Monoclinic Ag5SbSe4 from first principles

Ag5SbSe4 was derived from Ag5SbTe4 (C2/m) by replacing Te by Se.

Structure relaxed by r2SCAN in the program VASP. Relaxed separately: PBEsol (VASP), the machine-learned potential PET-MAD-S 1.6 and SOGGA (VASP).

Computing times, on virtual CPUs of a shared AMD EPYC server
Method | k-points | One run
r2SCAN (VASP) | 6×4×6 | 3.7 min on 4 CPUs
PBEsol (VASP) | 6×4×6 | 4.6 min on 1 CPU
SOGGA (VASP) | 6×4×6 | 3.7 min on 1 CPU
PET-MAD-S 1.6 | n/a | under 1 s on 1 CPU
One run is the wall time to compute the 10-atom cell from scratch, at fixed geometry with those k-points, plus any analysis of its bands, orbitals and charges, which differs between methods.

An atom moved by 1.3 Å as the cell relaxed, so its bonds may not be those that it was built with. The cell's proportions changed by 23% as it relaxed. SOGGA is a GGA for solids, which keeps the gradient expansion to second order.

The crystal is monoclinic (C2/m). Its primitive cell in extended XYZ format, in Å:
10
Lattice="0 4.0543 0 -1.6437 0 6.5268 8.423 -2.0272 0.0255" pbc="T T T"
Ag 0 0 0
Ag 3.71 0 5.507
Ag 3.069 2.027 1.045
Ag 4.39 0 2.663
Ag 2.39 2.027 3.889
Sb -0.822 0 3.263
Se 1.12 0 5.439
Se 5.659 2.027 1.113
Se 6.189 0 4.752
Se 0.59 2.027 1.8

Method | Formation energy (eV/atom) | Volume per atom (Å³) | Bulk modulus (GPa)
r2SCAN | −0.096 | 22.31 | n/a
PBEsol | −0.034 | 21.33 | n/a
PET-MAD-S 1.6 | −0.094 | 22.39 | 57
SOGGA | −0.023 | 20.93 | n/a

It has no band gap in r2SCAN.

At 0 K, PET-MAD-S 1.6 finds it unstable, with imaginary vibration at the zone centre (down to 41i cm⁻¹).